Relaxed structures: TaNb

The outermost plane of Nb on both faces of a (010) film of TaNb was replaced by Ti, V or Hf. The film has 12 atoms in its cell. They relaxed, at the in-plane lattice that an earlier step gave it.

A (010) film of TaNb, about 14 Å thick ({110} on the underlying cubic axes), relaxed in PBEsol (GPAW):
12
Lattice="4.6249 0 0 0 3.2757 0 0 0 24.6006" pbc="T T F"
Ta 2.312 0 6.591
Nb 0 1.638 6.608
Nb 0 0 8.829
Ta 2.312 1.638 8.81
Ta 2.312 0 11.132
Nb 0 1.638 11.141
Nb 0 0 13.459
Ta 2.312 1.638 13.469
Ta 2.312 0 15.791
Nb 0 1.638 15.771
Nb 0 0 17.993
Ta 2.312 1.638 18.01

A (010) film of TaNb, about 14 Å thick ({110} on the underlying cubic axes), with Ti for the outermost Nb, relaxed in PBEsol (GPAW):
12
Lattice="4.6249 0 0 0 3.2757 0 0 0 24.4211" pbc="T T F"
Ta 2.312 0 6.532
Ti 0 1.638 6.567
Ta 2.312 1.638 8.699
Nb 0 0 8.754
Ta 2.312 0 11.028
Nb 0 1.638 11.056
Nb 0 0 13.365
Ta 2.312 1.638 13.393
Ta 2.312 0 15.722
Nb 0 1.638 15.667
Ti 0 0 17.854
Ta 2.312 1.638 17.889

A (010) film of TaNb, about 14 Å thick ({110} on the underlying cubic axes), with V for the outermost Nb, relaxed in PBEsol (GPAW):
12
Lattice="4.6249 0 0 0 3.2757 0 0 0 24.4211" pbc="T T F"
Ta 2.312 0 6.525
V 0 1.638 6.727
Nb 0 0 8.718
Ta 2.312 1.638 8.703
Ta 2.312 0 11.042
Nb 0 1.638 11.049
Nb 0 0 13.372
Ta 2.312 1.638 13.379
Ta 2.312 0 15.718
Nb 0 1.638 15.703
V 0 0 17.694
Ta 2.312 1.638 17.896

A (010) film of TaNb, about 14 Å thick ({110} on the underlying cubic axes), with Hf for the outermost Nb, relaxed in PBEsol (GPAW):
12
Lattice="4.6249 0 0 0 3.2757 0 0 0 24.4211" pbc="T T F"
Hf 0 1.638 6.368
Ta 2.312 0 6.502
Ta 2.312 1.638 8.699
Nb 0 0 8.77
Ta 2.312 0 11.022
Nb 0 1.638 11.065
Nb 0 0 13.356
Ta 2.312 1.638 13.399
Ta 2.312 0 15.722
Nb 0 1.638 15.651
Ta 2.312 1.638 17.919
Hf 0 0 18.053
